Relaxed structures: Ge2SeTe

Shear strain was applied to Ge2SeTe between [100] and [010]. The strain is the decrease of the right angle between them, in hundredths of a radian. Indices refer to the conventional cell of the ordered crystal (P21/m). Only the atoms relaxed in the strained cells.

Ge2SeTe (P21/m), +1.12% shear strain between [100] and [010], relaxed in r2SCAN+rVV10 (VASP):
{"group": "P-1", "cell": {"a": 4.034, "b": 4.359, "c": 11.854, "alpha": 80.34, "beta": 89.9, "gamma": 89.36}, "sites": [["Ge", "2i", 0.2482, 0.8094, 0.1242], ["Ge", "2i", 0.2522, 0.7401, 0.6511], ["Se", "2i", 0.2479, 0.5761, 0.8676], ["Te", "2i", 0.2521, 0.8133, 0.3612]]}

Ge2SeTe (P21/m), +1.12% shear strain between [100] and [010], relaxed in rev-vdW-DF2 (VASP):
{"group": "P-1", "cell": {"a": 4.088, "b": 4.281, "c": 11.804, "alpha": 82.43, "beta": 89.91, "gamma": 89.36}, "sites": [["Ge", "2i", 0.2465, 0.7904, 0.1249], ["Ge", "2i", 0.2537, 0.7404, 0.6458], ["Se", "2i", 0.2486, 0.6094, 0.8686], ["Te", "2i", 0.2508, 0.7953, 0.3675]]}

Ge2SeTe (P21/m), +2.25% shear strain between [100] and [010], relaxed in r2SCAN+rVV10 (VASP):
{"group": "P-1", "cell": {"a": 4.034, "b": 4.36, "c": 11.854, "alpha": 80.34, "beta": 89.8, "gamma": 88.71}, "sites": [["Ge", "2i", 0.2448, 0.8097, 0.1244], ["Ge", "2i", 0.2551, 0.7402, 0.6511], ["Se", "2i", 0.2469, 0.5759, 0.8676], ["Te", "2i", 0.2534, 0.8132, 0.3613]]}

Ge2SeTe (P21/m), +2.25% shear strain between [100] and [010], relaxed in rev-vdW-DF2 (VASP):
{"group": "P-1", "cell": {"a": 4.088, "b": 4.281, "c": 11.804, "alpha": 82.43, "beta": 89.83, "gamma": 88.71}, "sites": [["Ge", "2i", 0.2429, 0.7902, 0.1249], ["Ge", "2i", 0.2569, 0.7406, 0.6458], ["Se", "2i", 0.2468, 0.6095, 0.8686], ["Te", "2i", 0.252, 0.7954, 0.3675]]}

Ge2SeTe (P21/m), +3.38% shear strain between [100] and [010], relaxed in r2SCAN+rVV10 (VASP):
{"group": "P-1", "cell": {"a": 4.035, "b": 4.36, "c": 11.854, "alpha": 80.34, "beta": 89.7, "gamma": 88.06}, "sites": [["Ge", "2i", 0.2383, 0.809, 0.1244], ["Ge", "2i", 0.2611, 0.7405, 0.6511], ["Se", "2i", 0.2484, 0.5765, 0.8676], ["Te", "2i", 0.2522, 0.8134, 0.3613]]}

Ge2SeTe (P21/m), +3.38% shear strain between [100] and [010], relaxed in rev-vdW-DF2 (VASP):
{"group": "P-1", "cell": {"a": 4.089, "b": 4.281, "c": 11.804, "alpha": 82.43, "beta": 89.74, "gamma": 88.06}, "sites": [["Ge", "2i", 0.2393, 0.7895, 0.125], ["Ge", "2i", 0.2601, 0.7422, 0.6458], ["Se", "2i", 0.2451, 0.6102, 0.8685], ["Te", "2i", 0.2533, 0.7948, 0.3676]]}
